Ag2AlBTe3Se (P1)

Ag2AlBTe3Se was built from Ag2AlBSe4 (I-4) by replacing 75% of the Se by Te in an ordered pattern.

How was it computed?
We optimised the atoms and lattice with plane-wave PBEsol in our DFT code. We then ran the hybrid HSE06 (VASP) on the result. For comparison we relaxed it with the machine-learned potential PET-OMAD-S.

Computing times, on virtual CPUs of a shared AMD EPYC server
Method | k-points | One run
PBEsol (our DFT code) | 6×6×6 | 2.6 min on 1 CPU
r2SCAN (our DFT code) | 6×6×6 | 2.6 min on 1 CPU
HSE06 (VASP) | 3×3×3 | not given
DD-r2SCANH (VASP) | 3×3×3 | not given
PET-OMAD-S | n/a | under 1 s on 1 CPU
One run is the wall time to compute the 8-atom cell from scratch, at fixed geometry with those k-points, plus any analysis of its bands, orbitals and charges, which differs between methods. One run of DD-r2SCANH (VASP) leaves out the run for its permittivity.

Spin-orbit coupling is left out of the properties listed below, though the crystal holds Te.

Where are the atoms?
The crystal is triclinic (P1). Its primitive cell in POSCAR format:
Ag2AlBTe3Se
1.0
-3.0546 3.0445 5.5738
2.9323 -3.0405 5.5018
3.0516 3.0375 -5.5719
B Al Se Te Ag
1 1 1 3 2
Direct
0.7328 0.2342 0.4765
0.4958 0.5252 0.0111
0.436 0.9155 0.069
0.0861 0.1559 0.5163
0.8273 0.344 0.9144
0.6426 0.5833 0.4959
0.0354 0.0001 0.021
0.2439 0.7418 0.4959

What does the calculation predict?
Property | Method and value
Band gap (eV) | PBEsol gives 1.07, HSE06 gives 2.03
Formation energy (eV/atom) | PBEsol gives −0.101, PET-OMAD-S gives −0.088
Volume per atom (Å³) | PBEsol gives 25.19, PET-OMAD-S gives 25.34
Bulk modulus (GPa) | PBEsol gives 58, PET-OMAD-S gives 56
Harmonic-mean electron mass (m_e) | PBEsol gives 0.121
Harmonic-mean hole mass (m_e) | PBEsol gives 0.22

In PBEsol the gap is direct; the valence edge is mainly Te p.

What is known of its stability?
At 0 K, PBEsol finds no imaginary vibration at the zone centre. Its PBEsol energy of mixing from Ag2AlBSe4 and Ag2AlBTe4 in the I-4 structure is +8 meV/atom.